Relaxed structures: CaNiZnP2

In CaNiZnP2, one Ni atom in 5 was replaced by Fe, Ag or Pt. All runs used one cell of 25 atoms, in which the atoms and the lattice relaxed.

CaNiZnP2 (I-4m2), relaxed in PBEsol:
{"group": "I-4m2", "cell": {"a": 3.85, "c": 10.453}, "sites": [["Ca", "2a", 0, 0, 0], ["Ni", "2d", 0, 0.5, 0.75], ["P", "4e", 0, 0, 0.3791], ["Zn", "2c", 0, 0.5, 0.25]]}

Fe substituting for Ni in CaNiZnP2 (I-4m2), 1 in 5, spin-polarized, relaxed in PBEsol:
{"group": "I-4", "cell": {"a": 8.593, "c": 10.495}, "sites": [["Ca", "2d", 0, 0.5, 0.75], ["Ca", "8g", 0.1007, 0.7944, 0.2486], ["Fe", "2b", 0, 0, 0.5], ["Ni", "8g", 0.103, 0.2977, 0.9961], ["P", "4f", 0, 0.5, 0.1218], ["P", "8g", 0.0979, 0.8015, 0.8664], ["P", "8g", 0.0988, 0.8069, 0.6248], ["Zn", "2a", 0, 0, 0], ["Zn", "8g", 0.1026, 0.3018, 0.5044]]}

Ag substituting for Ni in CaNiZnP2 (I-4m2), 1 in 5, relaxed in PBEsol:
{"group": "I-4", "cell": {"a": 8.659, "c": 10.738}, "sites": [["Ag", "2b", 0, 0, 0.5], ["Ca", "2d", 0, 0.5, 0.75], ["Ca", "8g", 0.0983, 0.8062, 0.2477], ["Ni", "8g", 0.0899, 0.3039, 0.0072], ["P", "4f", 0, 0.5, 0.1396], ["P", "8g", 0.1044, 0.8004, 0.8796], ["P", "8g", 0.1095, 0.7786, 0.6323], ["Zn", "2a", 0, 0, 0], ["Zn", "8g", 0.0969, 0.3033, 0.4958]]}

Pt substituting for Ni in CaNiZnP2 (I-4m2), 1 in 5, relaxed in PBEsol:
{"group": "I-4", "cell": {"a": 8.684, "c": 10.432}, "sites": [["Ca", "2d", 0, 0.5, 0.75], ["Ca", "8g", 0.0968, 0.7957, 0.2514], ["Ni", "8g", 0.0941, 0.2926, 0.9967], ["P", "4f", 0, 0.5, 0.1157], ["P", "8g", 0.1033, 0.8048, 0.8685], ["P", "8g", 0.1058, 0.7873, 0.6373], ["Pt", "2b", 0, 0, 0.5], ["Zn", "2a", 0, 0, 0], ["Zn", "8g", 0.1046, 0.2976, 0.5032]]}
